Relaxed structures: Al2BAs3

One point defect at a time was put into Al2BAs3: Al vacancy (site 2 of 2); As-on-Al antisite (site 2 of 2). The perfect cell has 24 atoms. Its lattice was held, and the atoms relaxed.

A neutral Al vacancy (site 2 of 2) in Al2BAs3 (P3m1), 24-atom cell, spin-polarized, relaxed in PBE (GPAW):
{"group": "P3m1", "cell": {"a": 7.685, "c": 9.574}, "sites": [["Al", "1c", "2/3", "1/3", 0.0115], ["Al", "3d", 0.0087, 0.5043, 0.6634], ["Al", "3d", 0.1666, 0.3331, 0.0015], ["As", "1a", 0, 0, 0.3932], ["As", "1b", "1/3", "2/3", 0.1073], ["As", "1c", "2/3", "1/3", 0.7538], ["As", "3d", 0.0003, 0.5002, 0.3991], ["As", "3d", 0.1461, 0.2921, 0.745], ["As", "3d", 0.3299, 0.165, 0.1113], ["B", "1b", "1/3", "2/3", 0.3265], ["B", "3d", 0.3345, 0.1672, 0.3307]]}

A neutral As-on-Al antisite (site 2 of 2) in Al2BAs3 (P3m1), 24-atom cell, spin-polarized, relaxed in PBE (GPAW):
{"group": "P3m1", "cell": {"a": 7.685, "c": 9.574}, "sites": [["Al", "1c", "2/3", "1/3", 0.0086], ["Al", "3d", 0.1681, 0.3362, 0.0144], ["Al", "3d", 0.5022, 0.0043, 0.6518], ["As", "1a", 0, 0, 0.3808], ["As", "1a", 0, 0, 0.6562], ["As", "1b", "1/3", "2/3", 0.1152], ["As", "1c", "2/3", "1/3", 0.7536], ["As", "3d", 0.1749, 0.3498, 0.7594], ["As", "3d", 0.3347, 0.1673, 0.1072], ["As", "3d", 0.5003, 0.0007, 0.3937], ["B", "1b", "1/3", "2/3", 0.3318], ["B", "3d", 0.3343, 0.1672, 0.3247]]}
